Relaxed structures: ZrTiO4

In ZrTiO4, every Ti atom was replaced by Si, Nb or Hf. Each began in the structure of ZrTiO4, and the atoms and the lattice relaxed within its symmetry.

ZrSiO4 (P21), relaxed in PBEsol (Quantum ESPRESSO):
{"group": "P2_1", "cell": {"a": 5.0, "b": 4.803, "c": 5.028, "beta": 97.35}, "sites": [["O", "2a", 0.1252, 0.7566, 0.0663], ["O", "2a", 0.2181, 0.1741, 0.3864], ["O", "2a", 0.2654, 0.6893, 0.5851], ["O", "2a", 0.3463, 0.3317, 0.9103], ["Si", "2a", 0.0569, 0.5335, 0.8001], ["Zr", "2a", 0.4771, 0.5148, 0.2884]]}

ZrNbO4 (P21), relaxed in PBEsol (Quantum ESPRESSO):
{"group": "P2_1", "cell": {"a": 5.063, "b": 5.113, "c": 5.275, "beta": 101.74}, "sites": [["Nb", "2a", 0.2796, 0.0521, 0.9581], ["O", "2a", 0.0571, 0.3306, 0.0866], ["O", "2a", 0.0778, 0.1585, 0.6023], ["O", "2a", 0.4341, 0.7565, 0.2285], ["O", "2a", 0.442, 0.7477, 0.7376], ["Zr", "2a", 0.2818, 0.4546, 0.4565]]}

ZrSiO4 (P21), held on the lattice of ZrTiO4, relaxed in PBEsol (Quantum ESPRESSO):
{"group": "P2_1", "cell": {"a": 4.954, "b": 5.054, "c": 5.124, "beta": 99.29}, "sites": [["O", "2a", 0.068, 0.2459, 0.1297], ["O", "2a", 0.0798, 0.1685, 0.6604], ["O", "2a", 0.4044, 0.8176, 0.702], ["O", "2a", 0.4069, 0.833, 0.1931], ["Si", "2a", 0.1998, 0.9636, 0.9328], ["Zr", "2a", 0.2904, 0.4713, 0.49]]}
